Relaxed structures: ZrSnS2Se2

In a sheet of ZrSnS2Se2, every Zr atom was replaced by Ti, Ge, Mo or Hf. Each began in the structure of ZrSnS2Se2, and the atoms and the in-plane lattice relaxed within its symmetry.

A sheet of ZrSnS2Se2, relaxed in r2SCAN (VASP):
6
Lattice="3.7425 0 0 0 6.5707 0 0 0 16.1893" pbc="T T F"
Se 0 4.329 6.481
S 1.871 1.034 6.65
Zr 0 0.047 8.049
Sn 1.871 3.303 8.098
S 0 2.213 9.495
Se 1.871 5.5 9.678

A sheet of ZrSnS2Se2, relaxed in LDA (GPAW):
6
Lattice="3.6121 0 0 0 6.5024 0 0 0 16.1893" pbc="T T F"
Se 0 4.285 6.511
S 1.806 1.054 6.601
Zr 0 0.056 7.956
Sn 1.806 3.285 8.183
S 0 2.091 9.524
Se 1.806 5.485 9.677

A sheet of TiSnS2Se2, relaxed in r2SCAN (VASP):
6
Lattice="3.6165 0 0 0 6.407 0 0 0 16.1469" pbc="T T F"
Se 0 4.315 6.49
S 1.808 0.952 6.682
Ti 0 0.055 8.007
Sn 1.808 3.213 8.102
S 0 2.049 9.472
Se 1.808 5.435 9.599

A sheet of TiSnS2Se2, relaxed in PBEsol (VASP):
6
Lattice="3.5125 0 0 0 6.4065 0 0 0 16.1469" pbc="T T F"
Se 0 4.353 6.499
S 1.756 0.986 6.633
Ti 0 0.079 7.943
Sn 1.756 3.212 8.162
S 0 1.939 9.51
Se 1.756 5.448 9.606

A sheet of GeSnS2Se2, relaxed in r2SCAN (VASP):
6
Lattice="3.6381 0 0 0 6.2999 0 0 0 16.1016" pbc="T T F"
Se 0 4.298 6.465
S 1.819 0.972 6.656
Ge 0 0.032 8.044
Sn 1.819 3.126 8.031
S 0 1.997 9.451
Se 1.819 5.326 9.572

A sheet of GeSnS2Se2, relaxed in PBEsol (VASP):
6
Lattice="3.6081 0 0 0 6.2514 0 0 0 16.1016" pbc="T T F"
Se 0 4.267 6.453
S 1.804 0.963 6.643
Ge 0 0.03 8.036
Sn 1.804 3.103 8.039
S 0 1.971 9.465
Se 1.804 5.295 9.583

A sheet of GeSnS2Se2, relaxed in LDA (GPAW):
6
Lattice="3.5738 0 0 0 6.1931 0 0 0 16.1016" pbc="T T F"
Se 0 4.225 6.464
S 1.787 0.955 6.648
Ge 0 0.027 8.034
Sn 1.787 3.074 8.041
S 0 1.953 9.46
Se 1.787 5.247 9.572

A sheet of MoSnS2Se2, unstable to distortion according to a learned potential, relaxed in r2SCAN (VASP):
6
Lattice="3.5329 0 0 0 6.6424 0 0 0 16.1741" pbc="T T F"
Se 0 4.623 6.55
S 1.766 1.125 6.684
Mo 0 6.632 7.852
Sn 1.766 3.259 8.303
S 0 1.943 9.517
Se 1.766 5.665 9.527

A sheet of MoSnS2Se2, unstable to distortion according to a learned potential, relaxed in PBEsol (VASP):
6
Lattice="3.4682 0 0 0 6.6238 0 0 0 16.1741" pbc="T T F"
Se 0 4.621 6.545
S 1.734 1.134 6.674
Mo 0 0.001 7.851
Sn 1.734 3.254 8.312
S 0 1.883 9.522
Se 1.734 5.666 9.528

A sheet of MoSnS2Se2, unstable to distortion according to a learned potential, relaxed in LDA (GPAW):
6
Lattice="3.4357 0 0 0 6.5611 0 0 0 16.1741" pbc="T T F"
Se 0 4.556 6.564
S 1.718 1.138 6.679
Mo 0 0 7.836
Sn 1.718 3.228 8.327
S 0 1.858 9.516
Se 1.718 5.623 9.513

A sheet of HfSnS2Se2, relaxed in r2SCAN (VASP):
6
Lattice="3.7209 0 0 0 6.521 0 0 0 16.2103" pbc="T T F"
Se 0 4.324 6.499
S 1.86 1.012 6.675
Hf 0 0.05 8.074
Sn 1.86 3.273 8.104
S 0 2.174 9.507
Se 1.86 5.471 9.682

A sheet of HfSnS2Se2, relaxed in PBEsol (VASP):
6
Lattice="3.6324 0 0 0 6.5296 0 0 0 16.2103" pbc="T T F"
Se 0 4.36 6.497
S 1.816 1.025 6.635
Hf 0 0.063 8.035
Sn 1.816 3.278 8.138
S 0 2.112 9.538
Se 1.816 5.486 9.699

A sheet of HfSnS2Se2, relaxed in LDA (GPAW):
6
Lattice="3.5996 0 0 0 6.4768 0 0 0 16.2103" pbc="T T F"
Se 0 4.316 6.512
S 1.8 1.027 6.638
Hf 0 0.058 8.024
Sn 1.8 3.254 8.149
S 0 2.091 9.531
Se 1.8 5.446 9.687

A sheet of MoSnS2Se2, held on the lattice of ZrSnS2Se2, relaxed in r2SCAN (VASP):
6
Lattice="3.7438 0 0 0 6.5706 0 0 0 16.1893" pbc="T T F"
Se 0 4.542 6.58
S 1.872 1.066 6.745
Mo 0 6.57 7.856
Sn 1.872 3.233 8.294
S 0 1.955 9.466
Se 1.872 5.632 9.511

A sheet of MoSnS2Se2, held on the lattice of ZrSnS2Se2, relaxed in PBEsol (VASP):
6
Lattice="3.6761 0 0 0 6.5271 0 0 0 16.1893" pbc="T T F"
Se 0 4.508 6.576
S 1.838 1.075 6.731
Mo 0 0.005 7.846
Sn 1.838 3.215 8.311
S 0 1.893 9.48
Se 1.838 5.621 9.506

A sheet of MoSnS2Se2, held on the lattice of ZrSnS2Se2, relaxed in LDA (GPAW):
6
Lattice="3.638 0 0 0 6.4653 0 0 0 16.1893" pbc="T T F"
Se 0 4.444 6.596
S 1.819 1.083 6.736
Mo 0 0.005 7.826
Sn 1.819 3.188 8.33
S 0 1.864 9.476
Se 1.819 5.581 9.487
